Relaxed structures: Ag3SbO4

In Ag3SbO4, a fraction x of the Ag atoms was replaced by Li. Every composition used one cell of 16 atoms with 6 of these sites, and the atoms and the lattice relaxed.

Ag3SbO4 (P-43n), relaxed in PBEsol (our DFT code):
{"group": "P-43n", "cell": {"a": 6.204}, "sites": [["Ag", "6c", 0, 0.25, 0.5], ["O", "8e", 0.1788, 0.1788, 0.1788], ["Sb", "2a", 0, 0, 0]]}

Ag3SbO4 (P-43n), relaxed in TM (VASP):
{"group": "P-43n", "cell": {"a": 6.234}, "sites": [["Ag", "6c", 0, 0.25, 0.5], ["O", "8e", 0.1782, 0.1782, 0.1782], ["Sb", "2a", 0, 0, 0]]}

Ag3SbO4 (P-43n), relaxed in AM05 (SIESTA):
{"group": "P-43n", "cell": {"a": 6.247}, "sites": [["Ag", "6c", 0, 0.25, 0.5], ["O", "8e", 0.1808, 0.1808, 0.1808], ["Sb", "2a", 0, 0, 0]]}

LiAg5Sb2O8 (P-4), relaxed in r2SCAN (our DFT code):
{"group": "P-4", "cell": {"a": 5.993, "c": 6.567}, "sites": [["Ag", "1a", 0, 0, 0], ["Ag", "4h", 0.2502, 0.4878, 0.7458], ["Li", "1b", 0, 0, 0.5], ["O", "4h", 0.1593, 0.7112, 0.4201], ["O", "4h", 0.1912, 0.3296, 0.0926], ["Sb", "2g", 0, 0.5, 0.2618]]}

LiAg5Sb2O8 (P-4), relaxed in HSE06 (our DFT code):
{"group": "P-4", "cell": {"a": 6.021, "c": 6.696}, "sites": [["Ag", "1d", 0.5, 0.5, 0.5], ["Ag", "4h", 0.0132, 0.2483, 0.7517], ["Li", "1c", 0.5, 0.5, 0], ["O", "4h", 0.1695, 0.3099, 0.4006], ["O", "4h", 0.2094, 0.6595, 0.0852], ["Sb", "2g", 0, 0.5, 0.2374]]}

LiAg5Sb2O8 (P-4), relaxed in AM05 (SIESTA):
{"group": "P-4", "cell": {"a": 6.052, "c": 6.405}, "sites": [["Ag", "1d", 0.5, 0.5, 0.5], ["Ag", "4h", 0.0081, 0.2492, 0.7584], ["Li", "1c", 0.5, 0.5, 0], ["O", "4h", 0.1768, 0.3071, 0.4213], ["O", "4h", 0.2092, 0.6632, 0.072], ["Sb", "2g", 0, 0.5, 0.2438]]}

Li3Ag3Sb2O8 (R3), unstable to distortion according to a learned potential, relaxed in r2SCAN (our DFT code):
{"group": "R3", "cell": {"a": 8.649, "c": 9.83}, "sites": [["Ag", "9b", 0.0743, 0.4025, 0.9154], ["Li", "9b", 0.0717, 0.6673, 0.4162], ["O", "3a", 0, 0, 0.1779], ["O", "3a", 0, 0, 0.6997], ["O", "9b", 0.1853, 0.7611, 0.6022], ["O", "9b", 0.1856, 0.7535, 0.1094], ["Sb", "3a", 0, 0, 0.508], ["Sb", "3a", 0, 0, 0.985]]}

Li3Ag3Sb2O8 (R3), unstable to distortion according to a learned potential, relaxed in AM05 (SIESTA):
{"group": "R3", "cell": {"a": 8.641, "c": 9.952}, "sites": [["Ag", "9b", 0.0756, 0.4041, 0.9163], ["Li", "9b", 0.0788, 0.667, 0.4146], ["O", "3a", 0, 0, 0.1831], ["O", "3a", 0, 0, 0.7011], ["O", "9b", 0.1842, 0.7586, 0.108], ["O", "9b", 0.1859, 0.7671, 0.6014], ["Sb", "3a", 0, 0, 0.5071], ["Sb", "3a", 0, 0, 0.988]]}

Li5AgSb2O8 (P-4), relaxed in r2SCAN (our DFT code):
{"group": "P-4", "cell": {"a": 5.833, "c": 5.58}, "sites": [["Ag", "1d", 0.5, 0.5, 0.5], ["Li", "1c", 0.5, 0.5, 0], ["Li", "4h", 0.0103, 0.7569, 0.7396], ["O", "4h", 0.1575, 0.2973, 0.4382], ["O", "4h", 0.1938, 0.6849, 0.0422], ["Sb", "2g", 0, 0.5, 0.2317]]}

Li5AgSb2O8 (P-4), relaxed in HSE06 (our DFT code):
{"group": "P-4", "cell": {"a": 5.877, "c": 5.569}, "sites": [["Ag", "1d", 0.5, 0.5, 0.5], ["Li", "1c", 0.5, 0.5, 0], ["Li", "4h", 0.0221, 0.7533, 0.7327], ["O", "4h", 0.1543, 0.3025, 0.438], ["O", "4h", 0.1927, 0.6793, 0.0374], ["Sb", "2g", 0, 0.5, 0.2275]]}

Li5AgSb2O8 (P-4), relaxed in AM05 (SIESTA):
{"group": "P-4", "cell": {"a": 5.861, "c": 5.69}, "sites": [["Ag", "1a", 0, 0, 0], ["Li", "1b", 0, 0, 0.5], ["Li", "4h", 0.2565, 0.5014, 0.7541], ["O", "4h", 0.1896, 0.6953, 0.4541], ["O", "4h", 0.2079, 0.3362, 0.0612], ["Sb", "2g", 0, 0.5, 0.2634]]}

Li3SbO4 (P-43n), relaxed in PBEsol (our DFT code):
{"group": "P-43n", "cell": {"a": 5.599}, "sites": [["Li", "6c", 0, 0.25, 0.5], ["O", "8e", 0.1954, 0.1954, 0.1954], ["Sb", "2a", 0, 0, 0]]}

Li3SbO4 (P-43n), relaxed in TM (VASP):
{"group": "P-43n", "cell": {"a": 5.576}, "sites": [["Li", "6c", 0, 0.25, 0.5], ["O", "8e", 0.1973, 0.1973, 0.1973], ["Sb", "2a", 0, 0, 0]]}

Li3SbO4 (P-43n), relaxed in HSE06 (our DFT code):
{"group": "P-43n", "cell": {"a": 5.604}, "sites": [["Li", "6c", 0, 0.25, 0.5], ["O", "8e", 0.1933, 0.1933, 0.1933], ["Sb", "2a", 0, 0, 0]]}

Li3SbO4 (P-43n), relaxed in AM05 (SIESTA):
{"group": "P-43n", "cell": {"a": 5.684}, "sites": [["Li", "6c", 0, 0.25, 0.5], ["O", "8e", 0.1957, 0.1957, 0.1957], ["Sb", "2a", 0, 0, 0]]}
